Relaxed structures: Sb4SeTe5

In Sb4SeTe5, every Sb atom was replaced by Sc, Ga or Bi. Each began in the structure of Sb4SeTe5, and the atoms and the lattice relaxed within its symmetry.

Sb4SeTe5 (R-3m), relaxed in optB88-vdW (SIESTA):
{"group": "R-3m", "cell": {"a": 4.345, "c": 61.183}, "sites": [["Sb", "6c", 0, 0, 0.1998], ["Sb", "6c", 0, 0, 0.3038], ["Se", "3a", 0, 0, 0], ["Te", "3b", 0, 0, 0.5], ["Te", "6c", 0, 0, 0.1049], ["Te", "6c", 0, 0, 0.3913]]}

Sc4SeTe5 (R-3m), relaxed in optB88-vdW (SIESTA):
{"group": "R-3m", "cell": {"a": 4.079, "c": 60.766}, "sites": [["Sc", "6c", 0, 0, 0.1985], ["Sc", "6c", 0, 0, 0.3053], ["Se", "3a", 0, 0, 0], ["Te", "3b", 0, 0, 0.5], ["Te", "6c", 0, 0, 0.1088], ["Te", "6c", 0, 0, 0.3877]]}

Ga4SeTe5 (R-3m), unstable to distortion according to a learned potential, relaxed in optB88-vdW (SIESTA):
{"group": "R-3m", "cell": {"a": 4.129, "c": 55.8}, "sites": [["Ga", "6c", 0, 0, 0.2004], ["Ga", "6c", 0, 0, 0.3026], ["Se", "3a", 0, 0, 0], ["Te", "3b", 0, 0, 0.5], ["Te", "6c", 0, 0, 0.1068], ["Te", "6c", 0, 0, 0.3898]]}

Bi4SeTe5 (R-3m), relaxed in optB88-vdW (SIESTA):
{"group": "R-3m", "cell": {"a": 4.437, "c": 61.827}, "sites": [["Bi", "6c", 0, 0, 0.2003], ["Bi", "6c", 0, 0, 0.3034], ["Se", "3a", 0, 0, 0], ["Te", "3b", 0, 0, 0.5], ["Te", "6c", 0, 0, 0.1044], ["Te", "6c", 0, 0, 0.3918]]}

Ga4SeTe5 (R-3m), held on the lattice of Sb4SeTe5, relaxed in rev-vdW-DF2 (VASP):
{"group": "R-3m", "cell": {"a": 4.273, "c": 60.208}, "sites": [["Ga", "6c", 0, 0, 0.1982], ["Ga", "6c", 0, 0, 0.3045], ["Se", "3a", 0, 0, 0], ["Te", "3b", 0, 0, 0.5], ["Te", "6c", 0, 0, 0.1126], ["Te", "6c", 0, 0, 0.3843]]}

Ga4SeTe5 (R-3m), held on the lattice of Sb4SeTe5, relaxed in optB88-vdW (SIESTA):
{"group": "R-3m", "cell": {"a": 4.345, "c": 61.199}, "sites": [["Ga", "6c", 0, 0, 0.1984], ["Ga", "6c", 0, 0, 0.3044], ["Se", "3a", 0, 0, 0], ["Te", "3b", 0, 0, 0.5], ["Te", "6c", 0, 0, 0.1123], ["Te", "6c", 0, 0, 0.3844]]}
